Relaxed structures: CuS

The amount of P in CuS was varied, by putting it in place of one S atom (4-fold site) in cells of 36 and 12 atoms. In each cell the atoms and the lattice relaxed.

P substituting for S (4-fold site) in CuS (P63/mmc), 5.56% P, relaxed in r2SCAN (VASP):
{"group": "P31m", "cell": {"a": 6.525, "c": 16.353}, "sites": [["Cu", "3c", 0, 0.3285, 0.3913], ["Cu", "3c", 0, 0.3332, 0.1057], ["Cu", "3c", 0, 0.3335, 0.7507], ["Cu", "3c", 0, 0.6657, 0.6067], ["Cu", "3c", 0, "2/3", 0.8925], ["Cu", "3c", 0, 0.6693, 0.2587], ["P", "1a", 0, 0, 0.4354], ["S", "1a", 0, 0, 0.0634], ["S", "1a", 0, 0, 0.562], ["S", "1a", 0, 0, 0.9355], ["S", "2b", "1/3", "2/3", 0.0635], ["S", "2b", "1/3", "2/3", 0.4356], ["S", "2b", "1/3", "2/3", 0.5631], ["S", "2b", "1/3", "2/3", 0.9355], ["S", "3c", 0, 0.3358, 0.2477], ["S", "3c", 0, 0.6669, 0.7495]]}

P substituting for S (4-fold site) in CuS (P63/mmc), 5.56% P, relaxed in PBEsol (VASP):
{"group": "P31m", "cell": {"a": 6.454, "c": 16.215}, "sites": [["Cu", "3c", 0, 0.3322, 0.3872], ["Cu", "3c", 0, 0.3333, 0.1038], ["Cu", "3c", 0, 0.3336, 0.7644], ["Cu", "3c", 0, 0.6668, 0.8884], ["Cu", "3c", 0, 0.6668, 0.6043], ["Cu", "3c", 0, 0.6721, 0.2706], ["P", "1a", 0, 0, 0.4315], ["S", "1a", 0, 0, 0.063], ["S", "1a", 0, 0, 0.5601], ["S", "1a", 0, 0, 0.9335], ["S", "2b", "1/3", "2/3", 0.0628], ["S", "2b", "1/3", "2/3", 0.434], ["S", "2b", "1/3", "2/3", 0.5628], ["S", "2b", "1/3", "2/3", 0.9333], ["S", "3c", 0, 0.3383, 0.2445], ["S", "3c", 0, 0.6671, 0.7455]]}

P substituting for S (4-fold site) in CuS (P63/mmc), 16.7% P, relaxed in r2SCAN (VASP):
12
Lattice="3.7463 0 0 -1.8732 3.2444 0 0 0 16.4051" pbc="T T T"
S 0 0 1.032
Cu 0 2.163 1.722
S 0 2.163 4.014
Cu 1.873 1.081 4.522
Cu 0 2.163 6.348
P 0 0 7.135
S 0 0 9.195
Cu 1.873 1.081 9.994
Cu 0 2.163 12.163
S 1.873 1.081 12.319
Cu 1.873 1.081 14.642
S 0 0 15.344

P substituting for S (4-fold site) in CuS (P63/mmc), 16.7% P, relaxed in PBEsol (VASP):
12
Lattice="3.7064 0 0 -1.8532 3.2098 0 0 0 16.2676" pbc="T T T"
S 0 0 1.04
Cu 0 2.14 1.719
S 0 2.14 3.976
Cu 1.853 1.07 4.629
Cu 0 2.14 6.272
P 0 0 7.056
S 0 0 9.13
Cu 1.853 1.07 9.941
Cu 0 2.14 11.856
S 1.853 1.07 12.248
Cu 1.853 1.07 14.53
S 0 0 15.209
